Relaxed structures from a DFT study of Sc on Ga's site in GaN (P63mc)

They can include metastable forms and reference structures, such as a clean host or a free molecule. Learned potentials proposed many of the starting structures, and made any amorphous part.

A periodic cell (Ga35N36Sc), relaxed in r2SCAN:
72
Lattice="9.5516 0 0 4.7758 8.2719 0 0 0 10.3689" pbc="T T T"
N 4.779 4.597 1.944
N 9.553 7.353 1.942
N 3.186 1.839 1.951
N 6.369 1.838 1.952
N 9.552 1.838 2.041
N 7.963 4.597 1.951
N 11.145 4.596 1.951
N 6.371 7.355 1.951
N 12.737 7.354 1.952
Ga 1.601 0.917 2.613
Ga 4.777 0.917 2.585
Ga 7.953 0.915 2.616
Ga 3.188 3.679 2.584
Ga 6.369 3.679 2.584
Ga 9.554 3.685 2.614
Ga 4.778 6.434 2.584
Ga 7.964 6.436 2.586
Ga 11.143 6.436 2.585
N 4.782 0.921 4.535
N 3.193 3.682 4.535
N 6.372 3.682 4.535
N 4.782 6.436 4.536
N 7.967 6.439 4.537
N 11.148 6.439 4.536
N 1.602 0.921 4.563
N 7.962 0.921 4.565
N 9.558 3.685 4.564
Ga 3.196 1.847 5.176
Ga 6.366 1.846 5.177
Ga 9.558 1.843 5.193
Ga 4.782 4.6 5.179
Ga 7.96 4.603 5.178
Ga 11.156 4.604 5.177
Ga 12.741 7.349 5.177
Ga 6.374 7.351 5.178
Ga 9.557 7.357 5.18
N 3.195 1.845 7.122
N 6.36 1.845 7.123
N 4.779 4.597 7.132
N 7.954 4.601 7.125
N 11.155 4.6 7.123
N 6.37 7.344 7.125
N 12.738 7.342 7.123
N 9.554 7.354 7.132
N 9.553 1.838 7.162
Ga 7.935 0.905 7.749
Ga 1.619 0.908 7.752
Ga 4.777 0.921 7.77
Ga 3.188 3.678 7.77
Ga 6.37 3.678 7.771
Ga 9.555 3.705 7.753
Ga 4.778 6.434 7.77
Ga 7.962 6.435 7.771
Ga 11.146 6.433 7.771
N 1.699 0.871 9.686
N 4.781 0.922 9.721
N 7.862 0.865 9.685
N 3.193 3.682 9.725
N 6.376 3.68 9.726
N 9.563 3.794 9.686
N 4.782 6.441 9.726
N 7.968 6.439 9.72
N 11.148 6.437 9.721
Sc 9.551 1.837 10.33
Ga 3.211 1.841 10.365
Ga 6.35 1.839 10.366
Ga 4.783 4.601 10.361
Ga 7.96 4.621 10.365
Ga 11.159 4.619 10.365
Ga 6.39 7.341 10.365
Ga 12.726 7.339 10.366
Ga 9.558 7.357 10.358

A periodic cell (Ga35N36Sc, charge +2), relaxed in r2SCAN:
72
Lattice="9.5516 0 0 4.7758 8.2719 0 0 0 10.3689" pbc="T T T"
Ga 6.436 1.927 0.181
Ga 12.845 7.369 0.181
N 8.283 1.108 0.329
N 9.196 1.632 1.607
N 3.079 1.808 1.925
N 11.067 4.519 1.923
N 4.715 4.56 1.931
N 7.875 4.583 1.93
N 6.314 7.284 1.929
N 9.507 7.327 1.941
N 6.235 1.835 2.095
N 12.667 7.239 2.094
Ga 1.509 0.826 2.497
Ga 9.43 3.65 2.496
Ga 4.662 0.871 2.622
Ga 3.132 3.646 2.579
Ga 6.291 3.684 2.626
Ga 4.744 6.363 2.626
Ga 7.928 6.415 2.585
Ga 11.045 6.358 2.62
Ga 7.756 0.801 2.701
N 1.539 0.912 4.474
N 9.517 3.636 4.476
N 3.168 3.669 4.522
N 7.949 6.429 4.526
N 4.733 0.891 4.556
N 7.931 0.904 4.64
N 6.334 3.686 4.559
N 4.765 6.402 4.558
N 11.097 6.413 4.554
Ga 3.16 1.838 5.141
Ga 6.291 1.86 5.148
Ga 7.928 4.597 5.146
Ga 11.13 4.577 5.141
Ga 6.352 7.326 5.146
Ga 12.714 7.278 5.147
Ga 9.557 1.842 5.161
Ga 4.75 4.582 5.21
Ga 9.526 7.339 5.206
N 3.235 1.851 7.089
N 6.375 1.868 7.126
N 7.948 4.616 7.088
N 11.181 4.632 7.089
N 6.38 7.332 7.088
N 12.765 7.343 7.125
N 4.786 4.6 7.156
N 9.574 7.365 7.156
Ga 7.969 0.924 7.344
N 9.609 1.871 7.27
Ga 1.728 0.855 7.71
Ga 9.564 3.826 7.71
Ga 4.811 0.927 7.79
Ga 3.192 3.681 7.757
Ga 6.383 3.697 7.786
Ga 4.802 6.435 7.785
Ga 7.977 6.444 7.766
Ga 11.168 6.46 7.791
N 1.908 0.813 9.625
N 9.616 4.004 9.624
N 4.963 0.957 9.747
N 3.207 3.69 9.715
N 6.42 3.69 9.739
N 4.813 6.473 9.738
N 8.017 6.468 9.707
N 11.268 6.577 9.748
Sc 9.882 2.03 9.955
Ga 3.341 1.847 10.353
Ga 4.803 4.612 10.356
Ga 7.977 4.667 10.353
Ga 11.229 4.728 10.352
Ga 6.438 7.332 10.352
Ga 9.6 7.382 10.364

A periodic cell (Ga69N70Sc), relaxed in r2SCAN:
140
Lattice="9.5516 5.5146 -5.1844 3.1839 11.0292 5.1844 11.1435 -2.7573 5.1844" pbc="T T T"
N 7.956 4.593 -3.228
N 11.144 4.595 -3.23
N 9.552 7.354 -3.152
Ga 6.365 3.674 -2.586
Ga 9.551 3.678 -2.592
Ga 7.951 6.429 -2.573
Ga 11.153 6.43 -2.571
N 1.698 0.86 -0.672
N 6.367 3.674 -0.633
N 9.548 3.679 -0.639
N 12.728 3.677 -0.639
N 15.89 3.672 -0.636
N 7.954 6.43 -0.625
N 11.151 6.429 -0.622
N 14.327 6.434 -0.63
N 9.552 9.199 -0.622
N 12.734 9.189 -0.632
N 11.145 11.946 -0.63
Ga 3.221 1.832 0.002
Ga 6.382 1.838 0.009
Ga 9.551 1.841 -0.004
Ga 12.74 1.841 -0.004
Ga 4.777 4.596 0.007
Ga 7.956 4.594 0.005
Ga 11.139 4.592 0.006
Ga 14.313 4.596 0.007
Ga 17.474 4.589 0.002
Ga 6.364 7.351 0.005
Ga 9.552 7.353 -0.004
Ga 12.736 7.354 0.011
Ga 15.918 7.355 0.006
Ga 7.955 10.108 0.006
Ga 11.145 10.11 0.011
Ga 14.325 10.108 0.007
Ga 12.737 12.865 0.006
N 9.543 1.847 1.946
N 12.745 1.847 1.945
N 4.772 -0.917 1.955
N 3.188 1.839 1.958
N 6.368 1.84 1.962
N 15.92 1.839 1.958
N 1.594 4.599 1.958
N 4.775 4.596 1.96
N 7.955 4.597 1.956
N 11.142 4.595 1.958
N 14.327 4.6 1.957
N 17.506 4.595 1.957
N 6.366 7.35 1.956
N 9.552 7.353 1.952
N 12.737 7.356 1.963
N 15.92 7.357 1.959
N 19.102 7.354 1.954
N 7.958 10.11 1.958
N 11.147 10.111 1.963
N 14.327 10.111 1.96
N 17.509 10.112 1.959
N 9.554 12.866 1.957
N 12.738 12.867 1.959
N 15.919 12.866 1.959
Ga 4.777 0.919 2.602
Ga 7.96 0.921 2.596
Ga 14.328 0.92 2.594
Ga 11.144 0.953 2.578
Ga 3.183 3.677 2.599
Ga 6.367 3.678 2.599
Ga 9.547 3.683 2.595
Ga 12.737 3.682 2.598
Ga 15.915 3.677 2.599
Ga 4.776 6.433 2.6
Ga 7.961 6.435 2.592
Ga 11.142 6.435 2.593
Ga 14.329 6.436 2.597
Ga 17.511 6.433 2.593
Ga 20.696 6.445 2.614
Ga 6.37 9.185 2.595
Ga 9.552 9.19 2.593
Ga 12.738 9.193 2.604
Ga 15.918 9.194 2.602
Ga 19.103 9.191 2.594
Ga 7.965 11.947 2.598
Ga 11.145 11.95 2.597
Ga 14.328 11.947 2.601
Ga 17.513 11.95 2.595
Ga 15.919 14.706 2.594
N 9.446 -1.9 4.513
N 14.328 0.919 4.55
N 11.145 1.039 4.513
N 9.541 3.701 4.547
N 12.748 3.703 4.549
N 7.963 6.435 4.547
N 11.144 6.437 4.545
N 14.332 6.439 4.546
N 17.512 6.429 4.545
N 6.384 9.168 4.547
N 9.555 9.189 4.546
N 19.101 9.183 4.545
N 7.99 11.944 4.549
N 11.151 11.948 4.547
N 17.511 11.947 4.544
N 20.677 11.924 4.548
N 7.959 0.918 4.55
N 6.366 3.678 4.552
N 15.918 3.676 4.552
N 4.777 6.43 4.552
N 3.184 9.19 4.55
N 12.741 9.193 4.559
N 15.918 9.193 4.557
N 14.33 11.945 4.556
Sc 11.143 -0.92 5.146
Ga 9.54 1.871 5.184
Ga 12.749 1.873 5.186
Ga 7.953 4.605 5.19
Ga 11.144 4.602 5.187
Ga 14.335 4.608 5.194
Ga 6.373 7.342 5.19
Ga 12.737 7.35 5.183
Ga 9.554 7.354 5.188
Ga 15.922 7.351 5.181
Ga 4.799 10.083 5.184
Ga 7.965 10.107 5.187
Ga 11.141 10.112 5.183
Ga 14.329 10.111 5.208
Ga 17.516 10.112 5.18
Ga 20.689 10.097 5.191
Ga 22.262 12.838 5.187
Ga 19.098 12.864 5.189
N 11.143 4.592 7.14
N 14.329 4.596 7.146
N 12.733 7.34 7.132
N 15.922 7.341 7.13
N 9.553 7.354 7.141
N 11.13 10.115 7.132
N 17.524 10.115 7.13
N 14.327 10.111 7.178
Ga 12.736 3.679 7.786
Ga 11.139 6.428 7.782
Ga 14.328 6.434 7.78
Ga 9.544 9.192 7.782
Ga 12.705 9.174 7.762
Ga 15.948 9.175 7.762

A periodic cell (Ga35N36Sc), relaxed in HSE06:
72
Lattice="9.5516 0 0 4.7758 8.2719 0 0 0 10.3689" pbc="T T T"
N 4.778 4.596 1.944
N 6.37 7.356 1.95
N 9.553 7.354 1.944
N 3.184 1.838 1.95
N 6.37 1.838 1.95
N 9.552 1.838 2.024
N 7.963 4.595 1.95
N 11.144 4.594 1.95
N 12.737 7.355 1.95
Ga 1.597 0.918 2.612
Ga 4.777 0.919 2.586
Ga 7.957 0.917 2.613
Ga 3.187 3.678 2.585
Ga 6.369 3.678 2.585
Ga 9.554 3.681 2.612
Ga 4.778 6.434 2.585
Ga 7.963 6.435 2.586
Ga 11.144 6.434 2.586
N 4.782 0.922 4.537
N 3.193 3.683 4.537
N 6.374 3.683 4.537
N 4.783 6.437 4.537
N 7.968 6.44 4.537
N 11.148 6.44 4.537
N 1.604 0.921 4.562
N 7.961 0.921 4.562
N 9.559 3.687 4.563
Ga 3.197 1.847 5.177
Ga 6.367 1.847 5.178
Ga 9.558 1.843 5.188
Ga 4.783 4.601 5.179
Ga 7.961 4.605 5.178
Ga 11.156 4.604 5.178
Ga 6.375 7.351 5.178
Ga 9.558 7.358 5.18
Ga 12.741 7.35 5.177
N 3.196 1.846 7.123
N 6.359 1.845 7.124
N 4.778 4.597 7.134
N 7.952 4.601 7.125
N 11.156 4.601 7.124
N 6.37 7.343 7.125
N 12.737 7.341 7.124
N 9.553 7.353 7.134
N 9.552 1.838 7.162
Ga 7.934 0.904 7.748
Ga 1.62 0.907 7.751
Ga 4.777 0.921 7.773
Ga 3.188 3.678 7.773
Ga 6.369 3.678 7.772
Ga 9.555 3.705 7.752
Ga 4.778 6.435 7.772
Ga 7.961 6.434 7.773
Ga 11.146 6.433 7.774
N 1.682 0.88 9.687
N 4.78 0.922 9.725
N 7.879 0.874 9.688
N 3.191 3.682 9.729
N 6.379 3.679 9.729
N 9.562 3.774 9.688
N 4.783 6.444 9.729
N 7.967 6.438 9.723
N 11.148 6.436 9.725
Sc 9.55 1.836 10.327
Ga 3.206 1.837 10.362
Ga 6.353 1.835 10.362
Ga 4.784 4.602 10.361
Ga 7.965 4.62 10.362
Ga 11.152 4.617 10.362
Ga 6.392 7.346 10.361
Ga 12.724 7.343 10.362
Ga 9.557 7.356 10.358

A periodic cell (Ga35N36Sc, charge +2), relaxed in HSE06:
72
Lattice="9.5516 0 0 4.7758 8.2719 0 0 0 10.3689" pbc="T T T"
Ga 6.427 1.923 0.183
Ga 12.837 7.362 0.183
N 8.269 1.1 0.316
N 9.196 1.632 1.592
N 3.08 1.807 1.925
N 11.066 4.52 1.924
N 4.717 4.561 1.935
N 7.88 4.585 1.93
N 6.318 7.288 1.929
N 9.512 7.329 1.945
N 6.239 1.836 2.097
N 12.67 7.242 2.097
Ga 1.527 0.819 2.503
Ga 9.434 3.669 2.503
Ga 4.667 0.877 2.619
Ga 3.13 3.645 2.575
Ga 6.294 3.686 2.624
Ga 4.747 6.364 2.624
Ga 7.931 6.417 2.582
Ga 11.053 6.359 2.618
Ga 7.773 0.811 2.688
N 1.543 0.912 4.475
N 9.52 3.639 4.476
N 3.168 3.669 4.521
N 7.95 6.43 4.526
N 4.733 0.893 4.555
N 7.937 0.907 4.637
N 6.338 3.689 4.557
N 4.771 6.403 4.557
N 11.099 6.412 4.553
Ga 3.162 1.84 5.146
Ga 9.565 1.847 5.149
Ga 6.292 1.863 5.141
Ga 11.133 4.579 5.146
Ga 12.717 7.276 5.141
Ga 4.752 4.583 5.21
Ga 7.93 4.599 5.153
Ga 6.355 7.327 5.153
Ga 9.528 7.341 5.207
N 3.236 1.852 7.093
N 6.375 1.866 7.122
N 7.949 4.616 7.095
N 11.183 4.633 7.093
N 6.38 7.333 7.094
N 12.764 7.345 7.121
N 4.786 4.601 7.158
N 9.575 7.365 7.158
Ga 7.971 0.925 7.321
N 9.604 1.868 7.274
Ga 1.727 0.858 7.71
Ga 9.567 3.824 7.71
Ga 4.814 0.928 7.791
Ga 3.194 3.682 7.761
Ga 6.383 3.695 7.787
Ga 4.799 6.438 7.786
Ga 7.979 6.445 7.77
Ga 11.171 6.461 7.792
N 1.881 0.827 9.629
N 9.615 3.974 9.629
N 4.954 0.958 9.749
N 3.206 3.689 9.719
N 6.417 3.685 9.742
N 4.806 6.473 9.741
N 8.013 6.466 9.712
N 11.264 6.568 9.75
Sc 9.852 2.012 9.956
Ga 7.977 4.661 10.349
Ga 6.432 7.336 10.348
Ga 3.329 1.845 10.351
Ga 4.802 4.611 10.358
Ga 11.221 4.718 10.35
Ga 9.6 7.382 10.365

A periodic cell (Ga35N36Sc), relaxed in DD-RSH-CAM:
72
Lattice="9.5516 0 0 4.7758 8.2719 0 0 0 10.3689" pbc="T T T"
N 4.778 4.596 1.945
N 6.37 7.356 1.95
N 9.553 7.353 1.945
N 3.183 1.838 1.95
N 6.371 1.837 1.95
N 9.552 1.838 2.022
N 7.963 4.595 1.95
N 11.144 4.594 1.951
N 12.737 7.355 1.95
Ga 1.597 0.918 2.613
Ga 4.777 0.919 2.585
Ga 7.957 0.917 2.614
Ga 3.187 3.678 2.585
Ga 6.369 3.678 2.584
Ga 9.554 3.681 2.613
Ga 4.778 6.434 2.584
Ga 7.963 6.435 2.585
Ga 11.144 6.434 2.585
N 4.783 0.922 4.537
N 3.193 3.683 4.537
N 6.374 3.683 4.537
N 4.783 6.437 4.537
N 7.969 6.44 4.537
N 11.149 6.44 4.537
N 1.604 0.922 4.564
N 7.961 0.921 4.564
N 9.559 3.687 4.564
Ga 3.197 1.847 5.177
Ga 6.367 1.847 5.177
Ga 9.558 1.843 5.188
Ga 4.783 4.601 5.179
Ga 7.961 4.605 5.178
Ga 11.156 4.604 5.178
Ga 6.375 7.351 5.178
Ga 9.558 7.358 5.179
Ga 12.741 7.35 5.177
N 3.196 1.846 7.124
N 6.358 1.845 7.124
N 4.778 4.597 7.135
N 7.952 4.6 7.126
N 11.156 4.601 7.125
N 6.369 7.343 7.125
N 12.737 7.34 7.124
N 9.553 7.353 7.134
N 9.552 1.837 7.163
Ga 7.934 0.904 7.748
Ga 1.62 0.907 7.75
Ga 4.777 0.921 7.773
Ga 3.187 3.678 7.772
Ga 6.369 3.677 7.772
Ga 9.555 3.706 7.751
Ga 4.778 6.435 7.771
Ga 7.961 6.434 7.773
Ga 11.146 6.433 7.773
N 1.677 0.883 9.689
N 4.78 0.922 9.725
N 7.884 0.877 9.689
N 3.191 3.681 9.73
N 6.379 3.679 9.73
N 9.562 3.77 9.689
N 4.783 6.445 9.729
N 7.967 6.438 9.723
N 11.148 6.437 9.725
Sc 9.551 1.837 10.329
Ga 3.206 1.836 10.361
Ga 6.353 1.834 10.361
Ga 4.784 4.602 10.36
Ga 7.966 4.621 10.361
Ga 11.151 4.617 10.361
Ga 6.393 7.346 10.36
Ga 12.723 7.343 10.361
Ga 9.557 7.356 10.357

A periodic cell (Ga35N36Sc, charge +2), relaxed in DD-RSH-CAM:
72
Lattice="9.5516 0 0 4.7758 8.2719 0 0 0 10.3689" pbc="T T T"
Ga 6.422 1.925 0.189
Ga 12.837 7.357 0.188
N 8.263 1.096 0.324
N 9.2 1.634 1.595
N 3.082 1.807 1.926
N 11.066 4.522 1.925
N 4.717 4.561 1.935
N 7.881 4.586 1.93
N 6.32 7.288 1.929
N 9.513 7.33 1.945
N 6.239 1.838 2.102
N 12.672 7.24 2.101
Ga 1.532 0.817 2.505
Ga 9.434 3.674 2.505
Ga 4.668 0.878 2.619
Ga 3.131 3.646 2.574
Ga 6.294 3.688 2.624
Ga 4.749 6.364 2.624
Ga 7.932 6.417 2.581
Ga 11.054 6.36 2.618
Ga 7.775 0.812 2.683
N 1.545 0.911 4.476
N 9.521 3.642 4.478
N 3.169 3.669 4.522
N 7.951 6.43 4.526
N 4.733 0.893 4.555
N 7.938 0.907 4.638
N 6.338 3.692 4.558
N 4.773 6.403 4.557
N 11.098 6.412 4.553
Ga 3.164 1.84 5.146
Ga 9.567 1.848 5.145
Ga 6.291 1.864 5.137
Ga 11.134 4.58 5.146
Ga 12.718 7.275 5.136
Ga 4.752 4.583 5.209
Ga 7.93 4.6 5.154
Ga 6.356 7.327 5.153
Ga 9.529 7.341 5.206
N 3.235 1.852 7.095
N 6.374 1.867 7.117
N 7.95 4.616 7.096
N 11.182 4.633 7.095
N 6.381 7.333 7.096
N 12.763 7.343 7.116
N 4.786 4.6 7.159
N 9.575 7.365 7.16
Ga 7.97 0.925 7.305
N 9.603 1.868 7.273
Ga 1.726 0.859 7.71
Ga 9.567 3.823 7.71
Ga 4.815 0.929 7.79
Ga 3.193 3.682 7.761
Ga 6.384 3.694 7.785
Ga 4.799 6.439 7.785
Ga 7.979 6.445 7.769
Ga 11.172 6.462 7.79
N 1.873 0.83 9.631
N 9.614 3.966 9.63
N 3.206 3.689 9.72
N 6.417 3.684 9.742
N 4.806 6.473 9.742
N 8.014 6.466 9.713
N 4.952 0.958 9.75
N 11.263 6.566 9.751
Sc 9.843 2.007 9.962
Ga 3.325 1.844 10.349
Ga 7.977 4.661 10.347
Ga 11.218 4.716 10.349
Ga 6.432 7.336 10.347
Ga 4.801 4.611 10.357
Ga 9.601 7.382 10.365
